Tetragonal HfTiIr2Co2Ga2 from first principles

HfTiIr2Co2Ga2 was derived from HfMnIr2Co2Ga2 (P-4m2) by replacing Mn by Ti.

How was it computed?
The geometry is from PBEsol (VASP, 500 eV cutoff) under symmetry constraints. Single-point runs followed with the hybrid HSE06 (our DFT code).

Computing times, on virtual CPUs of a shared AMD EPYC server
Method | k-points | One run
PBEsol (VASP) | 10×10×7 | not given
mBEEF (VASP) | 10×10×7 | not given
r2SCAN (our DFT code) | 10×10×7 | 3.1 min on 1 CPU
HSE06 (our DFT code) | 8×8×6 | 88 s on 16 CPUs
HISS (our DFT code) | 8×8×6 | 78 s on 16 CPUs
PBEsol+DMFT (w2dynamics) | 10×10×8 | not given
One run is the wall time to compute the 8-atom cell from scratch, at fixed geometry with those k-points, plus any analysis of its bands, orbitals and charges, which differs between methods. DMFT's k-points and times are for primitive cells, which can have fewer atoms, and one run covers its bands and all the iterations of its loop.

The anisotropy is the energy with the spins across an axis, as a mean over such directions, less that with them along it. Here that axis is the crystal's main axis of symmetry. It is the spin-orbit part alone, with no dipolar or shape energy, for a perfectly ordered crystal at 0 K, from the magnetic force theorem on a finer k-mesh than the one listed (in the first method, 15×15×11). In tests on 17 metals, PBEsol gave the measured sign for 16, but came within a factor of two for only 10. HSE06 tends to make a metal's bands too wide and its moments too large, so a GGA is often nearer to measurement. Bulk HfTiIr2Co2Ga2 was computed with parallel spins. At its relaxed geometry under PBEsol, one antiparallel start ends about 25 meV per magnetic atom higher, and no other order was tried.

Where are the atoms?
data_HfTiIr2Co2Ga2
_symmetry_space_group_name_H-M 'P-4m2'
_symmetry_Int_Tables_number 115
_cell_length_a 4.265
_cell_length_b 4.265
_cell_length_c 6.089
_cell_angle_alpha 90
_cell_angle_beta 90
_cell_angle_gamma 90
loop_
_atom_site_label
_atom_site_fract_x
_atom_site_fract_y
_atom_site_fract_z
Ti1 0.5 0.5 0.5
Co1 0 0.5 0.2606
Ga1 0.5 0.5 0
Ga2 0 0 0.5
Hf1 0 0 0
Ir1 0.5 0 0.2601

What does the calculation predict?
Property | Method and value
Formation energy (eV/atom) | PBEsol gives −0.659
Spin moment per atom (μB) | PBEsol gives 0.25, HSE06 gives 0.25
Volume per atom (Å³) | PBEsol gives 13.85
Magnetocrystalline anisotropy (positive for an easy axis), in meV/atom | PBEsol gives −0.036

It has no band gap in PBEsol, and the states at the Fermi level are mainly Co d and Ir d. It has none in HSE06 or HISS either. LDA in our DFT code disagrees on the spin moment per atom, giving 0.00 μB. Dynamical mean-field theory (PBEsol+DMFT in w2dynamics; U = 7.3 eV and J = 0.88 eV on Co d; U = 3.7 eV and J = 0.57 eV on Ti d) describes the paramagnet at 600 K. Such results depend on U and J. The paramagnet is a metal whose quasiparticles are damped, so its mass enhancement is rough. It has a mass enhancement of 2.2 and unscreened d moments of up to 0.7 μB.

What is known of its stability?
At 0 K, the machine-learned potential PET-OMat-S finds no imaginary vibration in a supercell of 64 atoms.